Tetragonal TiPd5Zn from first principles

This crystal was modelled from NbPd5Zn (P4/mmm) by replacing Nb by Ti.

How was it computed?
We optimised the atoms and lattice with plane-wave r2SCAN in our DFT code, keeping the symmetry. For comparison we relaxed it with the hybrid HSE06 (our DFT code), PBEsol (our DFT code) and the machine-learned potential PET-OMat-S.

Computing times, on virtual CPUs of a shared AMD EPYC server
Method | k-points | One run
r2SCAN (our DFT code) | 9×9×5 | 49 s on 1 CPU
PBEsol (our DFT code) | 9×9×5 | 27 s on 1 CPU
TPSS (VASP) | 9×9×5 | not given
HSE06 (our DFT code) | 7×7×4 | 31 s on 4 CPUs
PET-OMat-S | n/a | under 1 s on 1 CPU
One run is the wall time to compute the 7-atom cell from scratch, at fixed geometry with those k-points, plus any analysis of its bands, orbitals and charges, which differs between methods.

HSE06 tends to make a metal's bands too wide and its moments too large, so a GGA is often nearer to measurement. The density of states is a broadened average over interpolated bands, and can be 20% or more from the value at the Fermi level itself.

Where are the atoms?
The crystal is tetragonal (P4/mmm). Its primitive cell in extended XYZ format, in Å:
7
Lattice="3.9638 0 0 0 3.9638 0 0 0 6.886" pbc="T T T"
Zn 1.982 1.982 3.443
Ti 0 0 0
Pd 1.982 1.982 0
Pd 0 1.982 1.869
Pd 0 1.982 5.017
Pd 1.982 0 1.869
Pd 1.982 0 5.017

What is known of its stability?
At 0 K, PBEsol in the program GPAW finds no imaginary vibration at the zone centre, though PET-OMat-S finds a vibration that is very soft or unstable.

What does the calculation predict?
Property | Method and value
Formation energy (eV/atom) | r2SCAN gives −0.491, HSE06 gives −0.603, PBEsol gives −0.462, PET-OMat-S gives −0.477
Volume per atom (Å³) | r2SCAN gives 15.46, HSE06 gives 15.53, PBEsol gives 15.15, PET-OMat-S gives 15.94
Bulk modulus (GPa) | HSE06 gives 147, PBEsol gives 164, PET-OMat-S gives 135
Density of states at E_F (states/eV per atom) | r2SCAN gives 0.62, HSE06 gives 0.35, PBEsol gives 0.74
Shear modulus (GPa) | HSE06 gives 55, PBEsol gives 64, PET-OMat-S gives 51
Debye temperature from elasticity (K) | HSE06 gives 316, PBEsol gives 340, PET-OMat-S gives 306

It has no band gap in r2SCAN. It has none in HSE06 either.